Relaxed structures: Cs2MgI2Cl2

A uniaxial stress strained Cs2MgI2Cl2 along [100]. Positive strain is tensile. Indices refer to the conventional cell of the ordered crystal (I4/mmm). The atoms and the rest of the lattice relaxed, so that the only stress is the imposed one.

Cs2MgI2Cl2 (I4/mmm), relaxed in LDA (our DFT code):
{"group": "I4/mmm", "cell": {"a": 5.142, "c": 17.784}, "sites": [["Cl", "4c", 0, 0.5, 0], ["Cs", "4e", 0, 0, 0.3698], ["I", "4e", 0, 0, 0.1601], ["Mg", "2a", 0, 0, 0]]}

Cs2MgI2Cl2 (I4/mmm), relaxed in r2SCAN+D3(BJ)-ATM (our DFT code):
{"group": "I4/mmm", "cell": {"a": 5.281, "c": 18.376}, "sites": [["Cl", "4c", 0, 0.5, 0], ["Cs", "4e", 0, 0, 0.3693], ["I", "4e", 0, 0, 0.1576], ["Mg", "2a", 0, 0, 0]]}

Cs2MgI2Cl2 (I4/mmm), relaxed in SCAN+rVV10 (VASP):
{"group": "I4/mmm", "cell": {"a": 5.26, "c": 18.265}, "sites": [["Cl", "4c", 0, 0.5, 0], ["Cs", "4e", 0, 0, 0.369], ["I", "4e", 0, 0, 0.1583], ["Mg", "2a", 0, 0, 0]]}

Cs2MgI2Cl2 (I4/mmm), relaxed in HISS (our DFT code):
{"group": "I4/mmm", "cell": {"a": 5.293, "c": 18.579}, "sites": [["Cl", "4c", 0, 0.5, 0], ["Cs", "4e", 0, 0, 0.3697], ["I", "4e", 0, 0, 0.1552], ["Mg", "2a", 0, 0, 0]]}

Cs2MgI2Cl2 (I4/mmm), -0.75% uniaxial strain along [100], relaxed in r2SCAN (our DFT code):
{"group": "Immm", "cell": {"a": 5.277, "b": 5.339, "c": 18.561}, "sites": [["Cl", "2b", 0, 0.5, 0.5], ["Cl", "2d", 0, 0.5, 0], ["Cs", "4i", 0, 0, 0.3696], ["I", "4i", 0, 0, 0.1564], ["Mg", "2a", 0, 0, 0]]}

Cs2MgI2Cl2 (I4/mmm), -0.75% uniaxial strain along [100], relaxed in PBEsol (VASP):
{"group": "Immm", "cell": {"a": 5.201, "b": 5.261, "c": 18.28}, "sites": [["Cl", "2b", 0, 0.5, 0.5], ["Cl", "2d", 0, 0.5, 0], ["Cs", "4i", 0, 0, 0.3696], ["I", "4i", 0, 0, 0.1574], ["Mg", "2a", 0, 0, 0]]}

Cs2MgI2Cl2 (I4/mmm), -0.75% uniaxial strain along [100], relaxed in r2SCAN+D3(BJ)-ATM (our DFT code):
{"group": "Immm", "cell": {"a": 5.241, "b": 5.303, "c": 18.391}, "sites": [["Cl", "2b", 0, 0.5, 0.5], ["Cl", "2d", 0, 0.5, 0], ["Cs", "4i", 0, 0, 0.3692], ["I", "4i", 0, 0, 0.1577], ["Mg", "2a", 0, 0, 0]]}

Cs2MgI2Cl2 (I4/mmm), -0.75% uniaxial strain along [100], relaxed in SCAN+rVV10 (VASP):
{"group": "Immm", "cell": {"a": 5.22, "b": 5.283, "c": 18.28}, "sites": [["Cl", "2b", 0, 0.5, 0.5], ["Cl", "2d", 0, 0.5, 0], ["Cs", "4i", 0, 0, 0.369], ["I", "4i", 0, 0, 0.1583], ["Mg", "2a", 0, 0, 0]]}

Cs2MgI2Cl2 (I4/mmm), -0.75% uniaxial strain along [100], relaxed in HSE06 (our DFT code):
{"group": "Immm", "cell": {"a": 5.292, "b": 5.355, "c": 18.746}, "sites": [["Cl", "2b", 0, 0.5, 0.5], ["Cl", "2d", 0, 0.5, 0], ["Cs", "4i", 0, 0, 0.3696], ["I", "4i", 0, 0, 0.1541], ["Mg", "2a", 0, 0, 0]]}

Cs2MgI2Cl2 (I4/mmm), -0.75% uniaxial strain along [100], relaxed in HISS (our DFT code):
{"group": "Immm", "cell": {"a": 5.254, "b": 5.316, "c": 18.594}, "sites": [["Cl", "2b", 0, 0.5, 0.5], ["Cl", "2d", 0, 0.5, 0], ["Cs", "4i", 0, 0, 0.3696], ["I", "4i", 0, 0, 0.1552], ["Mg", "2a", 0, 0, 0]]}

Cs2MgI2Cl2 (I4/mmm), -0.75% uniaxial strain along [100], relaxed in LDA (SIESTA):
{"group": "Immm", "cell": {"a": 5.124, "b": 5.181, "c": 17.845}, "sites": [["Cl", "2b", 0, 0.5, 0.5], ["Cl", "2d", 0, 0.5, 0], ["Cs", "4i", 0, 0, 0.3705], ["I", "4i", 0, 0, 0.1609], ["Mg", "2a", 0, 0, 0]]}

Cs2MgI2Cl2 (I4/mmm), -1.5% uniaxial strain along [100], relaxed in r2SCAN (our DFT code):
{"group": "Immm", "cell": {"a": 5.237, "b": 5.362, "c": 18.578}, "sites": [["Cl", "2b", 0, 0.5, 0.5], ["Cl", "2d", 0, 0.5, 0], ["Cs", "4i", 0, 0, 0.3695], ["I", "4i", 0, 0, 0.1564], ["Mg", "2a", 0, 0, 0]]}

Cs2MgI2Cl2 (I4/mmm), -1.5% uniaxial strain along [100], relaxed in PBEsol (VASP):
{"group": "Immm", "cell": {"a": 5.162, "b": 5.283, "c": 18.297}, "sites": [["Cl", "2b", 0, 0.5, 0.5], ["Cl", "2d", 0, 0.5, 0], ["Cs", "4i", 0, 0, 0.3695], ["I", "4i", 0, 0, 0.1575], ["Mg", "2a", 0, 0, 0]]}

Cs2MgI2Cl2 (I4/mmm), -1.5% uniaxial strain along [100], relaxed in r2SCAN+D3(BJ)-ATM (our DFT code):
{"group": "Immm", "cell": {"a": 5.202, "b": 5.325, "c": 18.407}, "sites": [["Cl", "2b", 0, 0.5, 0.5], ["Cl", "2d", 0, 0.5, 0], ["Cs", "4i", 0, 0, 0.3691], ["I", "4i", 0, 0, 0.1577], ["Mg", "2a", 0, 0, 0]]}

Cs2MgI2Cl2 (I4/mmm), -1.5% uniaxial strain along [100], relaxed in SCAN+rVV10 (VASP):
{"group": "Immm", "cell": {"a": 5.181, "b": 5.306, "c": 18.296}, "sites": [["Cl", "2b", 0, 0.5, 0.5], ["Cl", "2d", 0, 0.5, 0], ["Cs", "4i", 0, 0, 0.3689], ["I", "4i", 0, 0, 0.1584], ["Mg", "2a", 0, 0, 0]]}

Cs2MgI2Cl2 (I4/mmm), -1.5% uniaxial strain along [100], relaxed in HSE06 (our DFT code):
{"group": "Immm", "cell": {"a": 5.252, "b": 5.379, "c": 18.764}, "sites": [["Cl", "2b", 0, 0.5, 0.5], ["Cl", "2d", 0, 0.5, 0], ["Cs", "4i", 0, 0, 0.3695], ["I", "4i", 0, 0, 0.1542], ["Mg", "2a", 0, 0, 0]]}

Cs2MgI2Cl2 (I4/mmm), -1.5% uniaxial strain along [100], relaxed in HISS (our DFT code):
{"group": "Immm", "cell": {"a": 5.214, "b": 5.339, "c": 18.612}, "sites": [["Cl", "2b", 0, 0.5, 0.5], ["Cl", "2d", 0, 0.5, 0], ["Cs", "4i", 0, 0, 0.3695], ["I", "4i", 0, 0, 0.1553], ["Mg", "2a", 0, 0, 0]]}

Cs2MgI2Cl2 (I4/mmm), -1.5% uniaxial strain along [100], relaxed in LDA (SIESTA):
{"group": "Immm", "cell": {"a": 5.085, "b": 5.2, "c": 17.865}, "sites": [["Cl", "2b", 0, 0.5, 0.5], ["Cl", "2d", 0, 0.5, 0], ["Cs", "4i", 0, 0, 0.3704], ["I", "4i", 0, 0, 0.161], ["Mg", "2a", 0, 0, 0]]}

Cs2MgI2Cl2 (I4/mmm), -2.25% uniaxial strain along [100], relaxed in r2SCAN (our DFT code):
{"group": "Immm", "cell": {"a": 5.197, "b": 5.386, "c": 18.595}, "sites": [["Cl", "2b", 0, 0.5, 0.5], ["Cl", "2d", 0, 0.5, 0], ["Cs", "4i", 0, 0, 0.3694], ["I", "4i", 0, 0, 0.1565], ["Mg", "2a", 0, 0, 0]]}

Cs2MgI2Cl2 (I4/mmm), -2.25% uniaxial strain along [100], relaxed in PBEsol (VASP):
{"group": "Immm", "cell": {"a": 5.123, "b": 5.305, "c": 18.314}, "sites": [["Cl", "2b", 0, 0.5, 0.5], ["Cl", "2d", 0, 0.5, 0], ["Cs", "4i", 0, 0, 0.3694], ["I", "4i", 0, 0, 0.1575], ["Mg", "2a", 0, 0, 0]]}

Cs2MgI2Cl2 (I4/mmm), -2.25% uniaxial strain along [100], relaxed in LDA (our DFT code):
{"group": "Immm", "cell": {"a": 5.025, "b": 5.203, "c": 17.837}, "sites": [["Cl", "2b", 0, 0.5, 0.5], ["Cl", "2d", 0, 0.5, 0], ["Cs", "4i", 0, 0, 0.3694], ["I", "4i", 0, 0, 0.1602], ["Mg", "2a", 0, 0, 0]]}

Cs2MgI2Cl2 (I4/mmm), -2.25% uniaxial strain along [100], relaxed in r2SCAN+D3(BJ)-ATM (our DFT code):
{"group": "Immm", "cell": {"a": 5.162, "b": 5.349, "c": 18.425}, "sites": [["Cl", "2b", 0, 0.5, 0.5], ["Cl", "2d", 0, 0.5, 0], ["Cs", "4i", 0, 0, 0.369], ["I", "4i", 0, 0, 0.1578], ["Mg", "2a", 0, 0, 0]]}

Cs2MgI2Cl2 (I4/mmm), -2.25% uniaxial strain along [100], relaxed in SCAN+rVV10 (VASP):
{"group": "Immm", "cell": {"a": 5.141, "b": 5.33, "c": 18.312}, "sites": [["Cl", "2b", 0, 0.5, 0.5], ["Cl", "2d", 0, 0.5, 0], ["Cs", "4i", 0, 0, 0.3688], ["I", "4i", 0, 0, 0.1585], ["Mg", "2a", 0, 0, 0]]}

Cs2MgI2Cl2 (I4/mmm), -2.25% uniaxial strain along [100], relaxed in HSE06 (our DFT code):
{"group": "Immm", "cell": {"a": 5.212, "b": 5.403, "c": 18.78}, "sites": [["Cl", "2b", 0, 0.5, 0.5], ["Cl", "2d", 0, 0.5, 0], ["Cs", "4i", 0, 0, 0.3694], ["I", "4i", 0, 0, 0.1542], ["Mg", "2a", 0, 0, 0]]}

Cs2MgI2Cl2 (I4/mmm), -2.25% uniaxial strain along [100], relaxed in HISS (our DFT code):
{"group": "Immm", "cell": {"a": 5.174, "b": 5.363, "c": 18.628}, "sites": [["Cl", "2b", 0, 0.5, 0.5], ["Cl", "2d", 0, 0.5, 0], ["Cs", "4i", 0, 0, 0.3693], ["I", "4i", 0, 0, 0.1553], ["Mg", "2a", 0, 0, 0]]}

Cs2MgI2Cl2 (I4/mmm), -2.25% uniaxial strain along [100], other dimensions held, relaxed in r2SCAN (our DFT code):
{"group": "Immm", "cell": {"a": 5.197, "b": 5.317, "c": 18.546}, "sites": [["Cl", "2b", 0, 0.5, 0.5], ["Cl", "2d", 0, 0.5, 0], ["Cs", "4i", 0, 0, 0.369], ["I", "4i", 0, 0, 0.1572], ["Mg", "2a", 0, 0, 0]]}

Cs2MgI2Cl2 (I4/mmm), -2.25% uniaxial strain along [100], other dimensions held, relaxed in PBEsol (VASP):
{"group": "Immm", "cell": {"a": 5.123, "b": 5.241, "c": 18.264}, "sites": [["Cl", "2b", 0, 0.5, 0.5], ["Cl", "2d", 0, 0.5, 0], ["Cs", "4i", 0, 0, 0.369], ["I", "4i", 0, 0, 0.1583], ["Mg", "2a", 0, 0, 0]]}

Cs2MgI2Cl2 (I4/mmm), -2.25% uniaxial strain along [100], other dimensions held, relaxed in r2SCAN+D3(BJ)-ATM (our DFT code):
{"group": "Immm", "cell": {"a": 5.162, "b": 5.281, "c": 18.376}, "sites": [["Cl", "2b", 0, 0.5, 0.5], ["Cl", "2d", 0, 0.5, 0], ["Cs", "4i", 0, 0, 0.3687], ["I", "4i", 0, 0, 0.1585], ["Mg", "2a", 0, 0, 0]]}

Cs2MgI2Cl2 (I4/mmm), -2.25% uniaxial strain along [100], other dimensions held, relaxed in SCAN+rVV10 (VASP):
{"group": "Immm", "cell": {"a": 5.141, "b": 5.259, "c": 18.266}, "sites": [["Cl", "2b", 0, 0.5, 0.5], ["Cl", "2d", 0, 0.5, 0], ["Cs", "4i", 0, 0, 0.3688], ["I", "4i", 0, 0, 0.1593], ["Mg", "2a", 0, 0, 0]]}

Cs2MgI2Cl2 (I4/mmm), -2.25% uniaxial strain along [100], other dimensions held, relaxed in HSE06 (our DFT code):
{"group": "Immm", "cell": {"a": 5.212, "b": 5.332, "c": 18.737}, "sites": [["Cl", "2b", 0, 0.5, 0.5], ["Cl", "2d", 0, 0.5, 0], ["Cs", "4i", 0, 0, 0.3689], ["I", "4i", 0, 0, 0.155], ["Mg", "2a", 0, 0, 0]]}

Cs2MgI2Cl2 (I4/mmm), -2.25% uniaxial strain along [100], other dimensions held, relaxed in HISS (our DFT code):
{"group": "Immm", "cell": {"a": 5.174, "b": 5.294, "c": 18.581}, "sites": [["Cl", "2b", 0, 0.5, 0.5], ["Cl", "2d", 0, 0.5, 0], ["Cs", "4i", 0, 0, 0.3689], ["I", "4i", 0, 0, 0.1561], ["Mg", "2a", 0, 0, 0]]}

Cs2MgI2Cl2 (I4/mmm), -2.25% uniaxial strain along [100], other dimensions held, relaxed in LDA (SIESTA):
{"group": "Immm", "cell": {"a": 5.046, "b": 5.163, "c": 17.83}, "sites": [["Cl", "2b", 0, 0.5, 0.5], ["Cl", "2d", 0, 0.5, 0], ["Cs", "4i", 0, 0, 0.37], ["I", "4i", 0, 0, 0.1616], ["Mg", "2a", 0, 0, 0]]}
